Relaxed structures: Pd9NiSn2

The amount of Cd in Pd9NiSn2 was varied, by putting it in place of one Pd atom (site 2 of 4) in cells of 48, 24 and 12 atoms. In each cell the atoms and the lattice relaxed.

Pd9NiSn2 (P4/mmm), not the ground state, relaxed in AM05 (VASP) (doubtful):
{"group": "P4/mmm", "cell": {"a": 3.946, "c": 11.493}, "sites": [["Ni", "1a", 0, 0, 0], ["Pd", "1c", 0.5, 0.5, 0], ["Pd", "2e", 0, 0.5, 0.5], ["Pd", "2h", 0.5, 0.5, 0.3279], ["Pd", "4i", 0, 0.5, 0.1569], ["Sn", "2g", 0, 0, 0.3258]]}

Pd9NiSn2 (P4/mmm), not the ground state, relaxed in r2SCAN (our DFT code) (doubtful):
{"group": "P4/mmm", "cell": {"a": 3.992, "c": 11.53}, "sites": [["Ni", "1a", 0, 0, 0], ["Pd", "1c", 0.5, 0.5, 0], ["Pd", "2e", 0, 0.5, 0.5], ["Pd", "2h", 0.5, 0.5, 0.3279], ["Pd", "4i", 0, 0.5, 0.1572], ["Sn", "2g", 0, 0, 0.3255]]}

Cd substituting for Pd (site 2 of 4) in Pd9NiSn2 (P4/mmm), 2.78% Cd, spin-polarized, relaxed in PBEsol (our DFT code) (doubtful):
{"group": "Immm", "cell": {"a": 7.797, "b": 7.94, "c": 23.441}, "sites": [["Cd", "2a", 0, 0, 0], ["Ni", "8l", 0, 0.2483, 0.25], ["Pd", "2b", 0, 0.5, 0.5], ["Pd", "2c", 0, 0, 0.5], ["Pd", "2d", 0, 0.5, 0], ["Pd", "4i", 0, 0, 0.1714], ["Pd", "4i", 0, 0, 0.3288], ["Pd", "4j", 0, 0.5, 0.1737], ["Pd", "4j", 0, 0.5, 0.3282], ["Pd", "8m", 0.2451, 0, 0.0858], ["Pd", "8m", 0.2462, 0, 0.4145], ["Pd", "8m", 0.2479, 0, 0.2498], ["Pd", "8n", 0.2459, 0.2501, 0], ["Pd", "16o", 0.2476, 0.2501, 0.3281], ["Sn", "8l", 0, 0.2532, 0.4132], ["Sn", "8l", 0, 0.2618, 0.0916]]}

Cd substituting for Pd (site 2 of 4) in Pd9NiSn2 (P4/mmm), 2.78% Cd, spin-polarized, relaxed in r2SCAN (our DFT code) (doubtful):
{"group": "Immm", "cell": {"a": 7.853, "b": 8.017, "c": 23.696}, "sites": [["Cd", "2d", 0, 0.5, 0], ["Ni", "8l", 0, 0.252, 0.2499], ["Pd", "2a", 0, 0, 0], ["Pd", "2b", 0, 0.5, 0.5], ["Pd", "2c", 0, 0, 0.5], ["Pd", "4i", 0, 0, 0.1729], ["Pd", "4i", 0, 0, 0.3277], ["Pd", "4j", 0, 0.5, 0.1716], ["Pd", "4j", 0, 0.5, 0.33], ["Pd", "8m", 0.2445, 0.5, 0.0853], ["Pd", "8m", 0.2461, 0.5, 0.4151], ["Pd", "8m", 0.2475, 0.5, 0.2499], ["Pd", "8n", 0.2458, 0.2504, 0], ["Pd", "16o", 0.2476, 0.2493, 0.3283], ["Sn", "8l", 0, 0.2366, 0.0915], ["Sn", "8l", 0, 0.2468, 0.4135]]}

Cd substituting for Pd (site 2 of 4) in Pd9NiSn2 (P4/mmm), 5.56% Cd, spin-polarized, relaxed in PBEsol (our DFT code) (doubtful):
{"group": "Fmmm", "cell": {"a": 7.718, "b": 7.967, "c": 23.788}, "sites": [["Cd", "4a", 0, 0, 0], ["Ni", "8c", 0, 0.25, 0.25], ["Pd", "4b", 0, 0, 0.5], ["Pd", "8d", 0.25, 0, 0.25], ["Pd", "8e", 0.25, 0.25, 0], ["Pd", "8i", 0, 0, 0.1724], ["Pd", "8i", 0, 0, 0.3273], ["Pd", "16j", 0.25, 0.25, 0.1722], ["Pd", "16n", 0.2386, 0, 0.0854], ["Sn", "16m", 0, 0.235, 0.4087]]}

Cd substituting for Pd (site 2 of 4) in Pd9NiSn2 (P4/mmm), 5.56% Cd, spin-polarized, relaxed in r2SCAN (our DFT code) (doubtful):
{"group": "Fmmm", "cell": {"a": 7.795, "b": 8.035, "c": 24.0}, "sites": [["Cd", "4a", 0, 0, 0], ["Ni", "8c", 0, 0.25, 0.25], ["Pd", "4b", 0, 0, 0.5], ["Pd", "8d", 0.25, 0, 0.25], ["Pd", "8e", 0.25, 0.25, 0], ["Pd", "8i", 0, 0, 0.1734], ["Pd", "8i", 0, 0, 0.3282], ["Pd", "16j", 0.25, 0.25, 0.1717], ["Pd", "16n", 0.2361, 0, 0.0851], ["Sn", "16m", 0, 0.2329, 0.4087]]}

Cd substituting for Pd (site 2 of 4) in Pd9NiSn2 (P4/mmm), 11.1% Cd, spin-polarized, relaxed in PBEsol (our DFT code) (doubtful):
12
Lattice="3.8277 0 0 0 3.9987 0 0 0 12.1433" pbc="T T T"
Ni 0 0 0
Pd 1.914 1.999 0
Pd 1.914 0 1.843
Pd 0 1.999 1.875
Sn 0 0 3.72
Pd 1.914 1.999 4.016
Pd 1.914 0 6.072
Cd 0 1.999 6.072
Pd 1.914 1.999 8.127
Sn 0 0 8.423
Pd 1.914 0 10.301
Pd 0 1.999 10.268

Cd substituting for Pd (site 2 of 4) in Pd9NiSn2 (P4/mmm), 11.1% Cd, spin-polarized, relaxed in AM05 (VASP) (doubtful):
12
Lattice="3.8275 0 0 0 3.9931 0 0 0 12.1103" pbc="T T T"
Ni 0 0 0
Pd 1.914 1.997 0
Pd 1.914 0 1.841
Pd 0 1.997 1.867
Sn 0 0 3.707
Pd 1.914 1.997 3.995
Pd 1.914 0 6.055
Cd 0 1.997 6.055
Pd 1.914 1.997 8.115
Sn 0 0 8.404
Pd 0 1.997 10.243
Pd 1.914 0 10.269

Cd substituting for Pd (site 2 of 4) in Pd9NiSn2 (P4/mmm), 11.1% Cd, spin-polarized, relaxed in r2SCAN (our DFT code) (doubtful):
12
Lattice="3.8548 0 0 0 4.0412 0 0 0 12.2491" pbc="T T T"
Ni 0 0 0
Pd 1.927 2.021 0
Pd 1.927 0 1.846
Pd 0 2.021 1.912
Sn 0 0 3.737
Pd 1.927 2.021 4.064
Pd 1.927 0 6.125
Cd 0 2.021 6.125
Pd 1.927 2.021 8.185
Sn 0 0 8.512
Pd 0 2.021 10.337
Pd 1.927 0 10.403
